Relaxed structures: Pb2CdAs2

Films of Pb2CdAs2 with (100) faces were cut to different thicknesses. Each has the bulk's composition, and bare surfaces. Indices refer to the conventional cell of the ordered crystal (Cmc21). The in-plane lattice was held at the bulk's, and all atoms relaxed.

The (100) surface of Pb2CdAs2 (Cmc21), 4.5 Å film, relaxed in PBE (GPAW):
20
Lattice="7.7882 0 0 0 16.5223 0 0 0 15.2421" pbc="T T F"
Pb 1.376 1.172 5.673
Pb 5.27 15.351 5.673
Pb 5.268 3.566 6.058
Pb 1.374 12.956 6.058
As 4.069 1.114 7.033
Cd 2.588 7.442 6.981
Cd 6.482 9.081 6.981
As 0.175 15.408 7.033
As 7.762 2.952 7.418
As 3.867 13.57 7.418
As 3.867 5.309 7.824
As 7.762 11.213 7.824
As 0.175 7.147 8.209
As 4.069 9.375 8.209
Cd 6.482 0.82 8.261
Cd 2.588 15.703 8.261
Pb 1.374 4.695 9.185
Pb 5.268 11.828 9.185
Pb 5.27 7.09 9.569
Pb 1.376 9.433 9.569

The (100) surface of Pb2CdAs2 (Cmc21), 6.7 Å film, relaxed in PBE (GPAW):
30
Lattice="7.7882 0 0 0 16.5223 0 0 0 17.4843" pbc="T T F"
Cd 3.275 8.096 5.856
Cd 7.169 8.427 5.856
As 1.184 6.702 6.317
As 5.078 9.82 6.317
As 7.388 3.024 6.476
As 3.494 13.498 6.476
Pb 1.069 0.615 6.773
Pb 4.477 3.463 6.795
Pb 0.583 13.059 6.795
Pb 4.963 15.907 6.773
As 3.462 1.156 8.742
Cd 6.607 1.953 8.742
Pb 0.962 4.781 8.742
As 3.93 5.456 8.742
Pb 5.654 7.993 8.742
Pb 1.76 8.529 8.742
As 0.035 11.066 8.742
Pb 4.856 11.742 8.742
Cd 2.712 14.569 8.742
As 7.356 15.367 8.742
Pb 1.069 0.615 10.711
Pb 4.477 3.463 10.689
Pb 0.583 13.059 10.689
Pb 4.963 15.907 10.711
As 7.388 3.024 11.008
As 3.494 13.498 11.008
As 1.184 6.702 11.167
As 5.078 9.82 11.167
Cd 3.275 8.096 11.628
Cd 7.169 8.427 11.628

The (100) surface of Pb2CdAs2 (Cmc21), 9.0 Å film, relaxed in PBE (GPAW):
40
Lattice="7.7882 0 0 0 16.5223 0 0 0 19.7264" pbc="T T F"
As 0.288 7.256 6.504
As 4.182 9.266 6.504
Cd 2.923 6.896 6.551
Cd 6.817 9.627 6.551
Pb 4.766 2.998 6.683
As 7.636 3.014 6.651
Pb 0.872 13.524 6.683
As 3.742 13.509 6.651
Pb 1.703 0.799 6.777
Pb 5.597 15.723 6.777
As 3.632 5.062 8.451
As 7.526 11.46 8.451
Pb 0.653 5.072 8.562
Pb 5.494 7.466 8.568
Pb 1.6 9.057 8.568
Pb 4.548 11.45 8.562
As 4.19 0.887 8.689
As 0.296 15.636 8.689
Cd 6.946 1.795 8.938
Cd 3.052 14.728 8.938
Cd 3.052 6.467 10.788
Cd 6.946 10.056 10.788
As 0.296 7.374 11.037
As 4.19 9.148 11.037
Pb 1.6 0.796 11.158
Pb 4.548 3.189 11.165
Pb 0.653 13.333 11.165
Pb 5.494 15.727 11.158
As 7.526 3.199 11.275
As 3.632 13.323 11.275
Pb 5.597 7.462 12.949
Pb 1.703 9.06 12.949
Pb 0.872 5.263 13.044
Pb 4.766 11.26 13.044
As 3.742 5.248 13.075
As 7.636 11.275 13.075
As 4.182 1.005 13.222
Cd 6.817 1.366 13.176
Cd 2.923 15.157 13.176
As 0.288 15.518 13.222
